Trigonal Zn2SeTe from first principles

Zn2SeTe was derived from Pb2SeTe (R-3m; itself made from PbSe by substitution) by replacing Pb by Zn.

GPAW relaxed the cell in LDA, with GPAW's LDA PAW data sets, plane waves to 550 eV, Gaussian smearing of 0.1 eV. A copy was also relaxed with the machine-learned potential PET-OMAD-S.

Computing times, on virtual CPUs of a shared server
Method | k-points | One run
LDA (GPAW) | 11×11×11 | 2.7 min on 6 CPUs
MS2 (VASP) | 11×11×11 | not given
PET-OMAD-S | n/a | under 1 s on 1 CPU
One run is the wall time to compute the 4-atom cell from scratch, at fixed geometry with those k-points, plus any analysis of its bands, orbitals and charges, which differs between methods.

A machine-learned potential finds that this structure, once disturbed, distorts and gains at least 125 meV per atom. The density of states is a broadened average over interpolated bands, and can be 20% or more from the value at the Fermi level itself. The Fermi velocity is from interpolated bands, which at times puts it 10 to 20% too low.

The crystal is trigonal, R-3m (No. 166, hexagonal axes), with a = 3.782 Å, c = 19.083 Å. Its sites are Se 3a (0, 0, 0); Te 3b (0, 0, 1/2); Zn 6c (0, 0, 0.2569).

Formation energy (eV/atom): LDA gives −0.266, PET-OMAD-S gives −0.279
Volume per atom (Å³): LDA gives 19.69, PET-OMAD-S gives 20.45
Bulk modulus (GPa): PET-OMAD-S gives 64
Density of states at E_F (states/eV per atom): LDA gives 0.32
Mean Fermi velocity (10⁵ m/s): LDA gives 6.4

It has no band gap in LDA. Local-orbital PBE in the program SIESTA disagrees on the volume per atom, giving 22.01 Å³.

At 0 K, PET-OMAD-S finds it unstable, with imaginary vibration in a supercell of 32 atoms (down to 40i cm⁻¹).